Relaxed structures: Ag2CuAl

In Ag2CuAl at 4 GPa, every Ag atom was replaced by Pd or Au. Each began in the structure of Ag2CuAl, and the atoms and the lattice relaxed at 4 GPa within its symmetry.

Ag2CuAl (P-6m2), at 4 GPa, relaxed in PBE (VASP):
{"group": "P-6m2", "cell": {"a": 2.847, "c": 17.444}, "sites": [["Ag", "2g", 0, 0, 0.2346], ["Ag", "2i", "2/3", "1/3", 0.3734], ["Al", "1a", 0, 0, 0], ["Al", "1b", 0, 0, 0.5], ["Cu", "2i", "2/3", "1/3", 0.1101]]}

Pd2CuAl (P-6m2), at 4 GPa, relaxed in r2SCAN (VASP):
{"group": "P-6m2", "cell": {"a": 2.773, "c": 16.517}, "sites": [["Al", "1a", 0, 0, 0], ["Al", "1b", 0, 0, 0.5], ["Cu", "2i", "2/3", "1/3", 0.1175], ["Pd", "2g", 0, 0, 0.2426], ["Pd", "2i", "2/3", "1/3", 0.3836]]}

Pd2CuAl (P-6m2), at 4 GPa, relaxed in PBEsol (Quantum ESPRESSO):
{"group": "P-6m2", "cell": {"a": 2.759, "c": 16.42}, "sites": [["Al", "1a", 0, 0, 0], ["Al", "1b", 0, 0, 0.5], ["Cu", "2i", "2/3", "1/3", 0.1177], ["Pd", "2g", 0, 0, 0.243], ["Pd", "2i", "2/3", "1/3", 0.3829]]}

Pd2CuAl (P-6m2), at 4 GPa, relaxed in PBE (VASP):
{"group": "P-6m2", "cell": {"a": 2.799, "c": 16.629}, "sites": [["Al", "1a", 0, 0, 0], ["Al", "1b", 0, 0, 0.5], ["Cu", "2i", "2/3", "1/3", 0.1177], ["Pd", "2g", 0, 0, 0.2432], ["Pd", "2i", "2/3", "1/3", 0.3839]]}

Au2CuAl (P-6m2), at 4 GPa, relaxed in r2SCAN (VASP):
{"group": "P-6m2", "cell": {"a": 2.886, "c": 16.882}, "sites": [["Al", "1a", 0, 0, 0], ["Al", "1b", 0, 0, 0.5], ["Au", "2g", 0, 0, 0.2347], ["Au", "2i", "2/3", "1/3", 0.3796], ["Cu", "2i", "2/3", "1/3", 0.1109]]}

Au2CuAl (P-6m2), at 4 GPa, relaxed in PBEsol (Quantum ESPRESSO):
{"group": "P-6m2", "cell": {"a": 2.857, "c": 16.865}, "sites": [["Al", "1a", 0, 0, 0], ["Al", "1b", 0, 0, 0.5], ["Au", "2g", 0, 0, 0.235], ["Au", "2i", "2/3", "1/3", 0.3782], ["Cu", "2i", "2/3", "1/3", 0.1113]]}

Au2CuAl (P-6m2), at 4 GPa, relaxed in PBE (VASP):
{"group": "P-6m2", "cell": {"a": 2.917, "c": 16.949}, "sites": [["Al", "1a", 0, 0, 0], ["Al", "1b", 0, 0, 0.5], ["Au", "2g", 0, 0, 0.2355], ["Au", "2i", "2/3", "1/3", 0.38], ["Cu", "2i", "2/3", "1/3", 0.111]]}
